Magnetic moments of LaBiV2O7 (Imma)

The starting structure is that of SmBiRu2O7 (Imma), with Ru replaced by V, and Sm replaced by La.

Method
VASP relaxed the atoms and the lattice in PBE+U, with PBE PAW potentials (O, V_pv, La, Bi), a 520 eV cutoff, Gaussian smearing of 0.05 eV, U = 3.25 eV on V d and 4×4×4 k-points along the computed cell's own vectors. r2SCAN was run once at that geometry, with no U, from the same starting spins. The spins are collinear and spin–orbit coupling is left out, so no moment has an orbital part. An atom's moment is the part within a sphere round it, so the atoms' moments needn't add up to the cell's. In a test, such moments on V to Ni lay typically 0.2 to 0.4 μB from measured ordered moments. In a test, a search of spin orders like the one below ended with antiparallel spins for three in four known antiferromagnets, and with parallel ones for seven in eight ferromagnets.

Computing times, on virtual CPUs of a shared Intel Xeon server
Method | k-points | Work | Runs | Total CPU time
PBE+U (VASP) | 4×4×4 | 1 cell of 22 atoms, relaxed | 6 | 9.5 h
r2SCAN (VASP) | 4×4×4 | 1 cell of 22 atoms, fixed geometry | 1 | 2.5 h
A total includes any relaxation, mostly from another method's geometry, and further runs for band edges, spin states, other properties or references, whose cells and meshes can differ.

A machine-learned potential finds that the relaxed structure, once disturbed, distorts and gains about 13 meV per atom or more. The PBE+U formation energy is against the pure elements, each relaxed by the same method but with no U on V. It includes the fitted corrections of Wang et al. (2021) that the Materials Project uses: −0.687 eV for each O and −1.700 eV for each V. In a test on known compounds, such values lay typically 0.05 eV per atom from measured enthalpies, and over 0.18 in one case of ten. It doesn't show whether the crystal is stable against other compounds.

Structure
The crystal is orthorhombic (Imma). Its 22-atom cell in JSON:
{"lattice_angstrom": [[-3.6373, 3.7187, 5.1932], [3.6373, -3.7187, 5.1932], [3.6373, 3.7187, -5.1932]], "species": ["O", "O", "O", "O", "O", "O", "O", "O", "O", "O", "O", "O", "O", "O", "V", "V", "V", "V", "La", "La", "Bi", "Bi"], "fractional": [[0.5745, 0.9259, 0.2503], [0.1756, 0.9259, 0.8514], [0.5707, 0.3207, 0.25], [0.1756, 0.3242, 0.2497], [0.5745, 0.3242, 0.6486], [0.1748, 0.9248, 0.25], [0.4255, 0.0741, 0.7497], [0.8244, 0.0741, 0.1486], [0.4293, 0.6793, 0.75], [0.8244, 0.6758, 0.7503], [0.4255, 0.6758, 0.3514], [0.8252, 0.0752, 0.75], [0.8738, 0.6238, 0.25], [0.1262, 0.3762, 0.75], [0.5, 0.0, 0.0], [0.5, 0.5, 0.5], [0.0, 0.0, 0.0], [0.5, 0.0, 0.5], [0.5, 0.5, 0.0], [0.0, 0.5, 0.5], [0.0, 0.5, 0.0], [0.0, 0.0, 0.5]]}

Spin moments in μB, in the same order of atoms:
PBE+U: 0.00 −0.03 −0.04 −0.03 0.00 0.00 0.00 −0.03 −0.04 −0.03 0.00 0.00 0.00 0.00 1.02 1.02 1.04 −0.98 0.00 0.00 0.01 0.01
r2SCAN: 0.00 −0.04 −0.05 −0.04 0.00 −0.01 0.00 −0.04 −0.05 −0.04 0.00 −0.01 0.00 0.00 1.04 1.04 1.00 −0.91 0.00 0.00 0.02 0.02

Results
Net spin moment of the 22-atom cell: PBE+U gives 2.00 μB, r2SCAN gives 2.05 μB
Formation energy: PBE+U gives −2.640 eV/atom
Volume: PBE+U gives 12.77 Å³ per atom

In PBE+U the state given has antiparallel spins that don't cancel, and a gap at the computed k-points. Its spins started with sizes of 3 μB on V. The crystal was first relaxed from a start with parallel spins, and two other patterns of signs were then tried at that geometry. The lower lay 113 meV per atom of V below the first state, so it was relaxed in its turn and is the one given. The first had parallel spins, with a net moment of 4.00 μB for this cell. An order that wasn't tried may lie lower. The relaxation kept the symmetry of the atoms and their starting spins. Any distortions of under 0.02 Å were then averaged out.